Relaxed structures: CsSrCO3F

In CsSrCO3F, one Sr atom in 4 was replaced by Na or K. All runs used one cell of 28 atoms, in which the atoms and the lattice relaxed.

CsSrCO3F (Amm2), relaxed in r2SCAN (VASP):
{"group": "Amm2", "cell": {"a": 4.947, "b": 5.37, "c": 9.302}, "sites": [["C", "2b", 0.5, 0, 0.3333], ["Cs", "2a", 0, 0, 0], ["F", "2a", 0, 0, 0.6667], ["O", "2b", 0.5, 0, 0.1942], ["O", "4e", 0.5, 0.2086, 0.4029], ["Sr", "2b", 0.5, 0, 0.6667]]}

CsSrCO3F (started in Amm2), relaxed in PBEsol (VASP) (doubtful: it relaxed to a cell whose proportions differ from the given one's by over 8%):
{"group": "P-6m2", "cell": {"a": 5.343, "c": 4.9}, "sites": [["C", "1e", "2/3", "1/3", 0], ["Cs", "1b", 0, 0, 0.5], ["F", "1d", "1/3", "2/3", 0.5], ["O", "3j", 0.3864, 0.1932, 0], ["Sr", "1c", "1/3", "2/3", 0]]}

Na substituting for Sr in CsSrCO3F (Amm2), 1 in 4, spin-polarized, relaxed in r2SCAN (VASP):
28
Lattice="-5.4047 0 -4.908 5.4047 0 -4.908 0 -9.3619 4.908" pbc="T T T"
C 0 -3.112 -7.362
O 0 -1.819 -7.362
Cs 0 -9.259 -4.863
F 0 -6.227 -4.936
F -2.702 -1.562 -4.908
F 2.702 -1.562 -4.908
O -1.651 -8.504 -2.454
O 1.651 -8.504 -2.454
C -2.746 -7.837 -2.454
C 2.746 -7.837 -2.454
O -2.745 -6.555 -2.454
O 2.745 -6.555 -2.454
Na 0 -6.157 -2.454
O -4.284 -3.758 -2.454
O 4.284 -3.758 -2.454
O -1.118 -3.713 -2.454
O 1.118 -3.713 -2.454
C 0 -3.082 -2.454
O 0 -1.787 -2.454
Sr -2.73 -1.603 -2.454
Sr 2.73 -1.603 -2.454
Cs 0 -9.259 -0.045
F 0 -6.227 0.028
Cs -2.702 -4.772 0
Cs 2.702 -4.772 0
O -1.533 -8.474 2.454
O 1.533 -8.474 2.454
Sr 0 -6.181 2.454

Na substituting for Sr in CsSrCO3F (Amm2), 1 in 4, spin-polarized, relaxed in PBEsol (VASP) (doubtful: it relaxed to a cell whose proportions differ from the given one's by over 8%):
28
Lattice="-5.3841 0 -4.8643 5.3841 0 -4.8643 0 -9.3276 4.8643" pbc="T T T"
C 0 -3.101 -7.296
O 0 -1.805 -7.296
F 0 -6.205 -4.896
F -2.692 -1.557 -4.864
F 2.692 -1.557 -4.864
Cs 0 -9.221 -4.818
O -1.647 -8.483 -2.432
O 1.647 -8.483 -2.432
C -2.746 -7.814 -2.432
C 2.746 -7.814 -2.432
O -2.746 -6.528 -2.432
O 2.746 -6.528 -2.432
Na 0 -6.134 -2.432
O -4.261 -3.749 -2.432
O -1.122 -3.691 -2.432
O 1.122 -3.691 -2.432
O 4.261 -3.749 -2.432
C 0 -3.059 -2.432
O 0 -1.761 -2.432
Sr -2.719 -1.597 -2.432
Sr 2.719 -1.597 -2.432
Cs 0 -9.221 -0.047
F 0 -6.205 0.032
Cs -2.692 -4.76 0
Cs 2.692 -4.76 0
O -1.51 -8.453 2.432
O 1.51 -8.453 2.432
Sr 0 -6.159 2.432

K substituting for Sr in CsSrCO3F (Amm2), 1 in 4, spin-polarized, relaxed in r2SCAN (VASP):
28
Lattice="-5.4453 0 -4.9742 5.4453 0 -4.9742 0 -9.4416 4.9742" pbc="T T T"
C 0 -3.133 -7.461
O 0 -1.838 -7.461
F 0 -6.288 -5.099
F -2.723 -1.585 -4.974
F 2.723 -1.585 -4.974
Cs 0 -9.348 -4.925
O -1.725 -8.602 -2.487
O 1.725 -8.602 -2.487
C -2.826 -7.939 -2.487
C 2.826 -7.939 -2.487
O -2.839 -6.656 -2.487
O 2.839 -6.656 -2.487
K 0 -6.275 -2.487
O -4.323 -3.779 -2.487
O 4.323 -3.779 -2.487
O -1.123 -3.647 -2.487
O 1.123 -3.647 -2.487
C 0 -3.022 -2.487
O 0 -1.728 -2.487
Sr -2.767 -1.614 -2.487
Sr 2.767 -1.614 -2.487
Cs 0 -9.348 -0.049
Cs -2.723 -4.808 0
Cs 2.723 -4.808 0
F 0 -6.288 0.125
O -1.501 -8.586 2.487
O 1.501 -8.586 2.487
Sr 0 -6.219 2.487

K substituting for Sr in CsSrCO3F (Amm2), 1 in 4, spin-polarized, relaxed in PBEsol (VASP) (doubtful: it relaxed to a cell whose proportions differ from the given one's by over 8%):
28
Lattice="-5.4217 0 -4.9291 5.4217 0 -4.9291 0 -9.401 4.9291" pbc="T T T"
C 0 -3.118 -7.394
O 0 -1.82 -7.394
F 0 -6.259 -5.051
Cs 0 -9.306 -4.883
F -2.711 -1.579 -4.929
F 2.711 -1.579 -4.929
O -1.712 -8.573 -2.465
O 1.712 -8.573 -2.465
C -2.816 -7.908 -2.465
C 2.816 -7.908 -2.465
O -2.83 -6.621 -2.465
O 2.83 -6.621 -2.465
K 0 -6.246 -2.465
O -4.296 -3.765 -2.465
O 4.296 -3.765 -2.465
O -1.126 -3.633 -2.465
O 1.126 -3.633 -2.465
C 0 -3.006 -2.465
O 0 -1.709 -2.465
Sr -2.754 -1.607 -2.465
Sr 2.754 -1.607 -2.465
Cs 0 -9.306 -0.046
Cs -2.711 -4.789 0
Cs 2.711 -4.789 0
F 0 -6.259 0.122
O -1.484 -8.556 2.465
O 1.484 -8.556 2.465
Sr 0 -6.194 2.465
